Ca3MgZn2N2Sb2 (Pm)

Ca3MgZn2N2Sb2 was modelled from Ca2ZnNAs (P21/m) by replacing 25% of the Ca by Cd in an ordered pattern, then replacing Cd by Mg, then replacing As by Sb.

How was it computed?
VASP relaxed the cell in r2SCAN, with PBE PAW potentials (N, Mg, Ca_sv, Zn, Sb), a 520 eV cutoff, Gaussian smearing of 0.1 eV. That geometry also served for the hybrid HSE06 (VASP). A copy was also relaxed with PBEsol (VASP).

Computing times, on virtual CPUs of a shared Intel Xeon server
Method | k-points | One run
r2SCAN (VASP) | 6×9×5 | 2.6 min on 16 CPUs
PBEsol (VASP) | 6×9×5 | 3.6 min on 4 CPUs
r2SCAN+D4 (VASP) | 6×9×5 | 8.5 min on 6 CPUs
HSE06 (VASP) | 6×8×6 | 98 min on 16 CPUs
One run is the wall time to compute the 10-atom cell from scratch, at fixed geometry with those k-points, plus any analysis of its bands, orbitals and charges, which differs between methods. HSE06 (VASP) takes its exact exchange from every second k-point along each axis.

Spin-orbit coupling is left out of the properties listed below, though the crystal holds Sb. Optical values are for the mean permittivity over polarisations, from direct transitions, broadened by 0.1 eV or more, and lack excitons, local fields and phonons. They have a k-mesh of their own (8×12×8), which can leave them a few per cent off. The onset of absorption is not the band gap. In tests on known crystals, it was typically 23% too low in PBEsol and 8% too low in r2SCAN. Free electrons have Gaussian fillings of 0.2 eV here, and an assumed damping of 0.1 eV. In tests on transparent crystals, the index at 589 nm was typically 11% too high in PBEsol and 6% too high in r2SCAN. In tests on known metals, the reflectance of orange or red light was typically 5 points off, but up to 30 in coloured ones such as copper and gold.

Where are the atoms?
The crystal is monoclinic (Pm). Its primitive cell in extended XYZ format, in Å:
10
Lattice="6.8725 0 0.0146 0 3.9404 0 -2.449 0 7.6649" pbc="T T T"
N 3.805 2.955 6.399
N 0.608 0.985 1.413
Mg 0.126 2.955 2.626
Ca 4.228 0.985 4.878
Ca -1.027 2.955 7.489
Ca 5.496 0.985 0.226
Zn 2.025 2.955 5.694
Zn 2.364 0.985 2.169
Sb 4.006 2.955 2.322
Sb 0.488 0.985 5.183

What does the calculation predict?
Band gap (eV): r2SCAN gives 0.19, HSE06 gives 0.51, PBEsol gives 0.00
Formation energy (eV/atom): r2SCAN gives −0.774, PBEsol gives −0.679
Volume per atom (Å³): r2SCAN gives 20.77, PBEsol gives 19.99
Onset of strong absorption (10 per μm), in eV: r2SCAN gives 2.13
Reflectance at 589 nm (%): r2SCAN gives 35.0, PBEsol gives 40.5
Refractive index at 589 nm: r2SCAN gives 3.84, PBEsol gives 4.28

What is known of its stability?
At 0 K, the machine-learned potential PET-OMat-S finds no imaginary vibration in a supercell of 20 atoms.